Magnetic moments of ScNiBO4 (Pmc21)

The starting structure is Materials Project mp-1219308.

VASP relaxed the atoms and the lattice in PBE+U, with PBE PAW potentials (B, O, Sc_sv, Ni_pv), a 520 eV cutoff, Gaussian smearing of 0.05 eV, U = 6.2 eV on Ni d and 7×3×3 k-points along the computed cell's own vectors. r2SCAN was run once at that geometry, with no U, from the same starting spins. The spins are collinear and spin–orbit coupling is left out, so no moment has an orbital part. An atom's moment is the part within a sphere round it, so the atoms' moments needn't add up to the cell's. In a test, such moments on V to Ni lay typically 0.2 to 0.4 μB from measured ordered moments. In a test, a search of spin orders like the one below ended with antiparallel spins for three in four known antiferromagnets, and with parallel ones for seven in eight ferromagnets.

Computing times, on virtual CPUs of a shared Intel Xeon server
Method | k-points | Work | Runs | Total CPU time
PBE+U (VASP) | 7×3×3 | 1 cell of 28 atoms, relaxed | 6 | 3.2 h
r2SCAN (VASP) | 7×3×3 | 1 cell of 28 atoms, fixed geometry | 1 | 76 min
A total includes any relaxation, mostly from another method's geometry, and further runs for band edges, spin states, other properties or references, whose cells and meshes can differ.

The PBE+U formation energy is against the pure elements, each relaxed by the same method but with no U on Ni. It includes the fitted corrections of Wang et al. (2021) that the Materials Project uses: −0.687 eV for each O and −2.541 eV for each Ni. In a test on known compounds, such values lay typically 0.05 eV per atom from measured enthalpies, and over 0.18 in one case of ten. It doesn't show whether the crystal is stable against other compounds.

The crystal is orthorhombic (Pmc21). Its 28-atom cell in POSCAR format:
ScNiBO4
1.0
3.2401 0 0
0 9.5616 0
0 0 9.4139
B O Sc Ni
4 16 4 4
Direct
0 0.6291 0.1691
0 0.3709 0.6691
0.5 0.8751 0.8286
0.5 0.1249 0.3286
0 0.5037 0.2475
0 0.4963 0.7475
0.5 0.997 0.7452
0.5 0.003 0.2452
0 0.7573 0.2343
0 0.2427 0.7343
0.5 0.7428 0.7642
0.5 0.2572 0.2642
0 0.1315 0.0119
0 0.8685 0.5119
0.5 0.3678 0.9881
0.5 0.6322 0.4881
0 0.6193 0.0224
0 0.3807 0.5224
0.5 0.8887 0.9736
0.5 0.1113 0.4736
0.5 0.1695 0.892
0.5 0.8305 0.392
0.5 0.555 0.8984
0.5 0.445 0.3984
0 0.3139 0.122
0 0.6861 0.622
0 0.9425 0.1026
0 0.0575 0.6026

Spin moments in μB, in the same order of atoms:
PBE+U: 0.00 0.00 −0.01 0.01 0.02 −0.02 0.04 −0.04 −0.02 0.02 −0.05 0.05 0.00 0.00 0.06 −0.06 0.00 0.00 −0.04 0.04 0.00 0.00 0.01 −0.01 1.78 −1.78 −1.80 1.80
r2SCAN: 0.00 0.00 −0.01 0.01 0.03 −0.03 0.06 −0.06 −0.03 0.03 −0.07 0.07 0.01 −0.01 0.10 −0.10 0.00 0.00 −0.07 0.07 −0.01 0.01 0.01 −0.01 1.67 −1.67 −1.70 1.70

Net spin moment of the 28-atom cell: PBE+U gives 0.00 μB, r2SCAN gives 0.00 μB
Formation energy: PBE+U gives −2.804 eV/atom
Volume: PBE+U gives 10.42 Å³ per atom

In PBE+U the state given has antiparallel spins that cancel, and a gap at the computed k-points. Its spins started with sizes of 3 μB on Ni. The crystal was first relaxed from a start with parallel spins, and two other patterns of signs were then tried at that geometry. The lower lay 5 meV per atom of Ni below the first state, so it was relaxed in its turn and is the one given. The first had parallel spins, with a net moment of 8.00 μB for this cell. So small a difference leaves the true order open. The relaxation kept the symmetry of the atoms and their starting spins. Any distortions of under 0.02 Å were then averaged out.